Relaxed structures: HfGe

Superlattices of HfGe and ZrGe were built with (001) interfaces. Each has n planes of Hf and then n of Zr, and n was varied. Each stands free: its atoms and lattice relaxed, so the two kinds of layer share one in-plane lattice. The two pure crystals are given unstrained, in the same structure.

HfGe (Pnma), relaxed in r2SCAN:
{"group": "Pnma", "cell": {"a": 6.957, "b": 3.921, "c": 5.326}, "sites": [["Ge", "4c", 0.048, 0.25, 0.657], ["Hf", "4c", 0.1783, 0.25, 0.1353]]}

HfGe (Pnma), relaxed in r2SCAN+D3(BJ):
{"group": "Pnma", "cell": {"a": 6.922, "b": 3.901, "c": 5.303}, "sites": [["Ge", "4c", 0.0478, 0.25, 0.6561], ["Hf", "4c", 0.1779, 0.25, 0.1344]]}

HfGe (Pnma), relaxed in HSE06:
{"group": "Pnma", "cell": {"a": 6.955, "b": 3.925, "c": 5.333}, "sites": [["Ge", "4c", 0.0478, 0.25, 0.656], ["Hf", "4c", 0.1778, 0.25, 0.1346]]}

HfZrGe2 (Pmc21), 2 + 2 superlattice, relaxed in PBEsol:
{"group": "Pmc2_1", "cell": {"a": 3.895, "b": 5.329, "c": 6.964}, "sites": [["Ge", "2a", 0, 0.0947, 0.0472], ["Ge", "2b", 0.5, 0.4046, 0.9528], ["Hf", "2a", 0, 0.384, 0.6779], ["Zr", "2b", 0.5, 0.1171, 0.322]]}

HfZrGe2 (Pmc21), 2 + 2 superlattice, relaxed in r2SCAN+D3(BJ):
{"group": "Pmc2_1", "cell": {"a": 3.896, "b": 5.344, "c": 6.995}, "sites": [["Ge", "2a", 0, 0.0955, 0.0476], ["Ge", "2b", 0.5, 0.4041, 0.9524], ["Hf", "2a", 0, 0.3833, 0.6776], ["Zr", "2b", 0.5, 0.1178, 0.3225]]}

HfZrGe2 (Pmc21), 2 + 2 superlattice, relaxed in HSE06:
{"group": "Pmc2_1", "cell": {"a": 3.915, "b": 5.361, "c": 7.012}, "sites": [["Ge", "2a", 0, 0.0953, 0.0476], ["Ge", "2b", 0.5, 0.4039, 0.9525], ["Hf", "2a", 0, 0.3835, 0.6776], ["Zr", "2b", 0.5, 0.1176, 0.3224]]}

HfZrGe2 (P21/m), 4 + 4 superlattice, relaxed in PBEsol:
{"group": "P2_1/m", "cell": {"a": 6.963, "b": 3.896, "c": 10.659, "beta": 90.02}, "sites": [["Ge", "2e", 0.0472, 0.75, 0.4225], ["Ge", "2e", 0.0473, 0.75, 0.9229], ["Ge", "2e", 0.4522, 0.25, 0.1715], ["Ge", "2e", 0.4532, 0.25, 0.6737], ["Hf", "2e", 0.1774, 0.75, 0.1824], ["Hf", "2e", 0.3222, 0.25, 0.934], ["Zr", "2e", 0.1777, 0.75, 0.6846], ["Zr", "2e", 0.3227, 0.25, 0.4326]]}

HfZrGe2 (P21/m), 4 + 4 superlattice, relaxed in HSE06:
{"group": "P2_1/m", "cell": {"a": 7.012, "b": 3.915, "c": 10.724, "beta": 90.01}, "sites": [["Ge", "2e", 0.0475, 0.75, 0.423], ["Ge", "2e", 0.0477, 0.75, 0.923], ["Ge", "2e", 0.4521, 0.25, 0.1721], ["Ge", "2e", 0.4526, 0.25, 0.6738], ["Hf", "2e", 0.1768, 0.75, 0.1828], ["Hf", "2e", 0.3226, 0.25, 0.9343], ["Zr", "2e", 0.1773, 0.75, 0.6847], ["Zr", "2e", 0.3232, 0.25, 0.433]]}

ZrGe (Pnma), relaxed in r2SCAN+D3(BJ):
{"group": "Pnma", "cell": {"a": 7.063, "b": 3.896, "c": 5.383}, "sites": [["Ge", "4c", 0.0474, 0.25, 0.6523], ["Zr", "4c", 0.1772, 0.25, 0.1311]]}

ZrGe (Pnma), relaxed in HSE06:
{"group": "Pnma", "cell": {"a": 7.067, "b": 3.909, "c": 5.39}, "sites": [["Ge", "4c", 0.0473, 0.25, 0.6527], ["Zr", "4c", 0.1773, 0.25, 0.1315]]}
